Monoclinic Hf3TiS8 from first principles

This crystal was derived from Hf3TiO8 (C2/m; itself made from HfO2 by substitution) by replacing O by S.

Method
r2SCAN: meta-GGA DFT (our DFT code), gave the structure
G0W0@r2SCAN: many-body GW (VASP), at the r2SCAN geometry

Computing times, on virtual CPUs of a shared AMD EPYC server
Method | k-points | One run
r2SCAN (our DFT code) | 4×4×5 | 76 s on 1 CPU
TPSS (VASP) | 4×4×5 | not given
MGGAC (VASP) | 4×4×5 | not given
DD-RSH-CAM (VASP) | 3×3×3 | not given
HSE06 (our DFT code) | 3×3×3 | 43 s on 2 CPUs
G0W0@r2SCAN (VASP) | 2×2×2 | not given
evGW@r2SCAN (VASP) | 2×2×2 | not given
One run is the wall time to compute the 12-atom cell from scratch, at fixed geometry with those k-points, plus any analysis of its bands, orbitals and charges, which differs between methods. One run of DD-RSH-CAM (VASP) leaves out the run for its permittivity.

The G0W0@r2SCAN gap is rough, as its basis and k-mesh aren't fully converged. The formation energy's elemental references include the S8 molecule. For the thermal conductivity, force constants were fitted to randomly displaced supercells, with k-meshes of their own, for the phonons' Boltzmann equation with three-phonon, four-phonon and isotope scattering. The crystal is perfect, ordered and at its 0 K volume, and conduction and scattering by electrons are left out. With r2SCAN or PBEsol, half of about 90 measured crystals came within a fifth and nine in ten within a factor of 2, not counting the softest and most anharmonic, for which no value is given. Heat that tunnels between modes is added, by Wigner's formula. A random alloy can conduct several times less than an ordered one, and tens of times less if its masses differ widely. A learned potential lacks long-range dipole forces, and is typically 10 to 25% from DFT.

Structure
data_Hf3TiS8
_symmetry_space_group_name_H-M 'C2/m'
_symmetry_Int_Tables_number 12
_cell_length_a 11.417
_cell_length_b 7.256
_cell_length_c 6.198
_cell_angle_alpha 90
_cell_angle_beta 90.21
_cell_angle_gamma 90
loop_
_atom_site_label
_atom_site_fract_x
_atom_site_fract_y
_atom_site_fract_z
S1 0.631 0 0.1712
S2 0.3833 0.2399 0.3393
S3 0.1281 0 0.161
Ti1 0 0.5 0.5
Hf1 0.25 0.25 0
Hf2 0 0 0.5

Properties
Band gap (eV): r2SCAN gives 0.46, G0W0@r2SCAN gives 1.11
Formation energy (eV/atom): r2SCAN gives −1.638
Volume per atom (Å³): r2SCAN gives 21.39
Mean lattice thermal conductivity at 300 K (W/(m K)): r2SCAN gives 2.75

In r2SCAN the valence edge is mainly S p; the conduction edge is mainly Ti d and Hf d. With a new fit of force constants to other supercells, with denser k-meshes, and a denser mesh of phonons, r2SCAN gives a mean lattice thermal conductivity at 300 K of 2.53 W/(m K). evGW@r2SCAN tends to overestimate gaps. The self-consistent evGW@r2SCAN in the program VASP gives a band gap of 1.32 eV. PBEsol in our DFT code disagrees on the band gap, giving 0.00 eV. AM05 in the program VASP disagrees on the band gap, giving 0.05 eV.

Stability
At 0 K, r2SCAN finds no imaginary vibration at the zone centre.